Crystal record: Zr2VCo2Cu (P21/m)

This crystal was built from Zr2VCo3 (R-3m) by replacing 33.3% of the Co by Cu in an ordered pattern, then rearranging the Cu and Co atoms into a pattern of space group P21/m.

Structure relaxed by r2SCAN in our DFT code. Also run on that structure: the hybrid HSE06 (our DFT code). Relaxed separately: PBEsol (our DFT code).

Computing times, on virtual CPUs of a shared AMD EPYC server
Method | k-points | One run
r2SCAN (our DFT code) | 7×7×5 | 1.9 min on 1 CPU
r2SCAN (VASP) | 7×7×5 | not given
PBEsol (our DFT code) | 7×7×5 | 89 s on 1 CPU
TM (VASP) | 7×7×5 | not given
r2SCAN+rVV10 (our DFT code) | 7×7×5 | 77 s on 1 CPU
HSE06 (our DFT code) | 7×7×5 | 2.5 min on 8 CPUs
One run is the wall time to compute the 12-atom cell from scratch, at fixed geometry with those k-points, plus any analysis of its bands, orbitals and charges, which differs between methods.

The properties listed below are for a state with no moment on Co. HSE06 tends to make a metal's bands too wide and its moments too large, so a GGA is often nearer to measurement. The density of states is a broadened average over interpolated bands, and can be 20% or more from the value at the Fermi level itself. The k-mesh alone can make changes of about 3% in the density of states, so its trend here is hardly resolved.

The crystal is monoclinic (P21/m). Its primitive cell in extended XYZ format, in Å:
12
Lattice="0 2.8795 -3.8784 5.0857 0 0 0 -5.8911 -3.9683" pbc="T T T"
V 0 -0.029 -0.127
V 2.543 -1.477 -3.796
Co 0 1.444 -1.95
Co 2.543 -0.07 -5.851
Co 3.814 -0.753 -1.962
Co 1.271 -0.753 -1.962
Cu 1.271 -2.259 -5.885
Cu 3.814 -2.259 -5.885
Zr 0 -2.968 -3.475
Zr 2.543 1.379 -3.46
Zr 0 -0.006 -4.342
Zr 2.543 -4.429 -4.416

Property | r2SCAN | HSE06 | PBEsol
Formation energy (eV/atom) | −0.153 | n/a | −0.253
Volume per atom (Å³) | 14.53 | n/a | 14.20
Density of states within 0.4 eV of E_F (states/eV per atom) | 0.99 | 0.66 | 1.09

It has no band gap in r2SCAN, and the states at the Fermi level are mainly Zr d, Co d and V d. It has none in HSE06 either.

At 0 K, the machine-learned potential PET-OMat-S finds no imaginary vibration in a supercell of 48 atoms.